Computed properties of YAgAl (P-62m)

YAgAl was derived from YCuAl (P-62m) by replacing Cu by Ag.

Method
The geometry is from r2SCAN (our DFT code, 500 eV cutoff) under symmetry constraints. Values from PBEsol (our DFT code) follow a separate relaxation.

Computing times, on virtual CPUs of a shared AMD EPYC server
Method | k-points | One run
r2SCAN (our DFT code) | 5×5×8 | 50 s on 1 CPU
PBEsol (our DFT code) | 5×5×8 | 26 s on 1 CPU
LAK (VASP) | 5×5×8 | not given
OFR2 (VASP) | 5×5×8 | not given
HSE06 (our DFT code) | 5×5×8 | 74 s on 6 CPUs
HSE03+SOC (our DFT code) | 5×5×8 | 4.6 min on 16 CPUs
One run is the wall time to compute the 9-atom cell from scratch, at fixed geometry with those k-points, plus any analysis of its bands, orbitals and charges, which differs between methods.

The resistivity is only the part that phonons cause in a perfect, ordered crystal, by the Boltzmann equation with harmonic phonons and no thermal expansion. In tests, half of 74 compounds measured 1.1 to 2 times r2SCAN's value, or 1.2 to 2.1 times PBEsol's, in part from their defects. A quarter measured more, carbides often several times as much, and a few about a third less than was computed. The mean over directions is the inverse of the mean conductivity, and is near a polycrystal's value.

Structure
The crystal is hexagonal (P-62m). Its primitive cell in extended XYZ format, in Å:
9
Lattice="7.2393 0 0 -3.6197 6.2694 0 0 0 4.2151" pbc="T T T"
Al -0.85 1.473 2.108
Al 1.701 0 2.108
Al 2.769 4.797 2.108
Ag 0 0 0
Ag 3.62 2.09 2.108
Ag 0 4.18 2.108
Y -2.115 3.664 0
Y 4.231 0 0
Y 1.504 2.605 0

Stability
At 0 K, r2SCAN finds no imaginary vibration in a supercell of 144 atoms.

Properties
Property | Method and value
Formation energy (eV/atom) | r2SCAN gives −0.461, PBEsol gives −0.461
Volume per atom (Å³) | r2SCAN gives 21.26, PBEsol gives 20.67
Resistivity from phonons at 300 K (mean over directions), in μΩ cm | r2SCAN gives 33.6, PBEsol gives 39.8
Bulk modulus (GPa) | PBEsol gives 87

It has no band gap in r2SCAN. It has none in HSE06 or HSE03+SOC either.